Orthorhombic LiScSe2 from first principles

This crystal was modelled from LiInSe2 (Pna21) by replacing In by Sc.

Structure relaxed by r2SCAN in the program VASP. Relaxed separately: PBEsol (VASP) and the machine-learned potential SevenNet-l3i5+D3(BJ).

Computing times, on virtual CPUs of a shared Intel Xeon server
Method | k-points | One run
r2SCAN (VASP) | 3×3×4 | not given
r2SCAN (GPAW) | 3×3×4 | 24 min on 8 CPUs
PBEsol (VASP) | 3×3×4 | not given
rSCAN (GPAW) | 3×3×4 | 25 min on 8 CPUs
SevenNet-l3i5+D3(BJ) | n/a | 1 s on 1 CPU
One run is the wall time to compute the 16-atom cell from scratch, at fixed geometry with those k-points, plus any analysis of its bands, orbitals and charges, which differs between methods.

The cell's proportions changed by 75% as it relaxed. To within 0.02 Å, the relaxed crystal has the higher symmetry I41/amd. In a test of crystals so near a higher symmetry, about one in twenty had stopped over 1 meV per atom short of its minimum.

The crystal is orthorhombic (Imma). Its 16-atom cell in POSCAR format:
LiScSe2
1.0
0 -5.4267 0
0 0 11.1403
-5.4201 0 0
Li Se Sc
4 8 4
Direct
0.5 0.875 0.0607
0.5 0.125 0.5607
0 0.375 0.5607
0 0.625 0.0607
0 0.1164 0.5607
0 0.8836 0.0607
0.5 0.6164 0.0607
0.5 0.3836 0.5607
0.5 0.1338 0.0607
0.5 0.8662 0.5607
0 0.6338 0.5607
0 0.3662 0.0607
0.5 0.3752 0.0607
0.5 0.6248 0.5607
0 0.8752 0.5607
0 0.1248 0.0607

Property | Method and value
Band gap (eV) | r2SCAN gives 1.28, PBEsol gives 0.75
Formation energy (eV/atom) | r2SCAN gives −1.811, PBEsol gives −1.581, SevenNet-l3i5+D3(BJ) gives −1.635
Volume per atom (Å³) | r2SCAN gives 20.48, PBEsol gives 19.79, SevenNet-l3i5+D3(BJ) gives 19.65
Bulk modulus (GPa) | SevenNet-l3i5+D3(BJ) gives 61

In r2SCAN the valence edge is mainly Se p; the conduction edge is mainly Sc d. SCAN in the program VASP has no result, as its relaxation didn't settle in 14 steps.

At 0 K, PBEsol finds it unstable, with imaginary vibration at the zone centre (down to 153i cm⁻¹), though local-orbital LDA in the program SIESTA finds no imaginary vibration at the zone centre.